Relaxed structures: Y3IrAl3SnGe

One point defect at a time was put into Y3IrAl3SnGe: Al vacancy; C interstitial. The perfect cell has 27 atoms. Its lattice was held, and the atoms relaxed.

A neutral Al vacancy in Y3IrAl3SnGe (P3), 27-atom cell, relaxed in r2SCAN:
26
Lattice="3.5539 -6.1556 -4.2648 -7.1079 0 -4.2648 3.5539 6.1556 -4.2648" pbc="T T T"
Al -0.769 -1.385 -10.678
Al 1.589 0.013 -10.634
Al -0.841 1.35 -10.631
Y -2.233 3.665 -8.554
Ir -3.493 -6.04 -8.455
Y -2.036 -3.67 -8.519
Y 1.395 -2.564 -8.539
Y -2.917 0.04 -8.531
Ir -0.006 -0.017 -8.526
Y 4.269 0.022 -8.53
Y 1.513 2.479 -8.497
Ge 0.013 -4.119 -6.376
Sn -3.57 -2.054 -6.38
Sn 3.537 -2.099 -6.396
Al -0.753 -1.342 -6.366
Al 1.621 0.024 -6.425
Al -0.836 1.394 -6.436
Ge -3.571 2.035 -6.412
Ge 3.578 1.976 -6.407
Sn -0.015 4.112 -6.42
Y -2.864 0.056 -4.261
Ir 0.066 0.133 -4.344
Y 1.524 2.51 -4.316
Y 1.341 -2.507 -4.231
Al 1.482 -0.012 -2.134
Al -0.811 1.244 -2.126

A neutral Al vacancy in Y3IrAl3SnGe (P3), 27-atom cell, relaxed in PBEsol:
26
Lattice="3.5254 -6.1061 -4.2286 -7.0507 0 -4.2286 3.5254 6.1061 -4.2286" pbc="T T T"
Al -0.766 -1.392 -10.584
Al 1.597 0.017 -10.541
Al -0.851 1.351 -10.539
Y 1.387 -2.549 -8.469
Y -2.899 0.039 -8.46
Ir -0.006 -0.016 -8.455
Y 4.224 0.026 -8.451
Y -2.208 3.628 -8.476
Ir -3.469 -5.999 -8.386
Y -2.018 -3.64 -8.445
Y 1.503 2.461 -8.429
Al 1.623 0.027 -6.373
Al -0.844 1.393 -6.384
Ge -3.546 2.017 -6.359
Sn 0.008 4.083 -6.364
Ge 0.013 -4.082 -6.322
Sn 3.508 -2.087 -6.341
Sn -3.538 -2.039 -6.326
Al -0.751 -1.356 -6.316
Ge 3.541 1.979 -6.35
Ir 0.061 0.126 -4.305
Y 1.514 2.489 -4.276
Y 1.334 -2.493 -4.196
Y -2.851 0.059 -4.23
Al 1.493 -0.004 -2.116
Al -0.824 1.245 -2.108

A neutral C interstitial in Y3IrAl3SnGe (P3), 27-atom cell, relaxed in r2SCAN:
28
Lattice="3.5539 -6.1556 -4.2648 -7.1079 0 -4.2648 3.5539 6.1556 -4.2648" pbc="T T T"
Al -0.722 -1.392 -10.647
Al 1.6 0.025 -10.628
Al -0.785 1.33 -10.649
Y -2.04 -3.724 -8.559
Y -2.933 0.03 -8.554
Y 1.407 -2.555 -8.481
Ir 0.064 -0.007 -8.499
Y 4.243 0.06 -8.5
Y 1.533 2.471 -8.468
Y -2.135 3.628 -8.547
Sn 3.636 -2.131 -6.451
Ge -0.012 -4.111 -6.367
Sn -3.509 -2.133 -6.389
Al -0.794 -1.404 -6.399
Al -0.854 1.337 -6.384
Ge -3.501 2.111 -6.389
Ge 3.653 2.102 -6.44
Sn -0.007 4.078 -6.357
Al 1.624 -0.008 -6.325
Y 1.467 -2.466 -4.3
Ir -7.079 -0.014 -4.27
Ir -0.255 -0.04 -4.253
C 1.888 -0.019 -4.297
Y -3.039 0.053 -4.276
Y 1.586 2.373 -4.305
Al 1.61 -0.001 -2.256
Al -0.785 -1.405 -2.127
Al -0.851 1.323 -2.142

A neutral C interstitial in Y3IrAl3SnGe (P3), 27-atom cell, relaxed in PBEsol:
28
Lattice="3.5254 -6.1061 -4.2286 -7.0507 0 -4.2286 3.5254 6.1061 -4.2286" pbc="T T T"
Al -0.722 -1.4 -10.556
Al -0.795 1.331 -10.559
Al 1.6 0.029 -10.541
Y -2.025 -3.686 -8.479
Y -2.9 0.03 -8.478
Y -2.125 3.588 -8.47
Y 1.395 -2.544 -8.417
Ir 0.064 -0.008 -8.421
Y 4.203 0.059 -8.436
Y 1.521 2.458 -8.405
Sn 3.602 -2.107 -6.395
Ge 3.612 2.075 -6.384
Ge -0.014 -4.072 -6.312
Sn -3.489 -2.104 -6.332
Al -0.787 -1.413 -6.347
Al 1.651 0.007 -6.309
Al -0.859 1.34 -6.336
Ge -3.486 2.076 -6.335
Sn -0.011 4.043 -6.305
Y 1.457 -2.454 -4.261
C 1.869 -0.031 -4.256
Y 1.572 2.36 -4.266
Ir -7.027 -0.015 -4.241
Ir -0.224 -0.03 -4.221
Y -3.009 0.054 -4.232
Al 1.626 0.014 -2.191
Al -0.786 -1.413 -2.111
Al -0.862 1.331 -2.12
